SrInAlGe2 (P3m1)

The starting structure is a calculated one from the Open Quantum Materials Database.

The geometry is from PBEsol (our DFT code, 420 eV cutoff) under symmetry constraints.

Computing times, on virtual CPUs of a shared AMD EPYC server
Method | k-points | One run
PBEsol (our DFT code) | 10×10×5 | 32 s on 1 CPU
r2SCAN (our DFT code) | 10×10×5 | 54 s on 1 CPU
MS0 (VASP) | 10×10×5 | not given
HSE06 (our DFT code) | 8×8×4 | 50 s on 4 CPUs
HSE12s+SOC (our DFT code) | 8×8×4 | 3.7 min on 12 CPUs
One run is the wall time to compute the 5-atom cell from scratch, at fixed geometry with those k-points, plus any analysis of its bands, orbitals and charges, which differs between methods.

The plasma energy is the unscreened one, from the bands' slopes on the Fermi surface, which was sampled on a fine grid of its own, and not on the k-mesh. It is not the plasmon's energy, which is shifted by transitions between bands. Among metals that have been measured, Drude fits to optical data mostly come within 10% of such values for simple and noble metals. They are up to about 40% lower for transition metals and their compounds, and lower still for strongly correlated ones. The mean over directions is a root mean square, and can be far from the value in any one direction: here the values in the basal plane and along c differ by a factor of up to 1.5. The product ρλ of resistivity and mean free path follows from the Fermi surface alone, which was sampled on a fine grid of its own, and not on the k-mesh. It assumes one mean free path λ for all electrons, and gives neither ρ nor λ by itself. The smaller it is, the less resistivity a thin film's or wire's surfaces add. As a guide to real films it is rough: among metals that have been measured, fits to resistivity against thickness match it for some, and are larger for most, at times tenfold. The mean over directions is a harmonic one, and can be far from the value in any one direction: here the values in the basal plane and along c differ by a factor of up to 1.8.

Trigonal, P3m1 (No. 156), with a = 4.357 Å, c = 7.425 Å
Al 1c (2/3, 1/3, 0.636)
Ge 1b (1/3, 2/3, 0.743), 1c (2/3, 1/3, 0.261)
Sr 1a (0, 0, 0.000)
In 1b (1/3, 2/3, 0.372)

Formation energy (eV/atom): PBEsol gives −0.344
Volume per atom (Å³): PBEsol gives 24.41
Drude plasma energy (mean over directions), in eV: PBEsol gives 2.06
Resistivity times mean free path, ρλ (mean over directions), in 10⁻¹⁶ Ω m²: PBEsol gives 67.5

It has no band gap in PBEsol. It has none in HSE06 or HSE12s+SOC either.

At 0 K, PBEsol finds no imaginary vibration in a supercell of 160 atoms.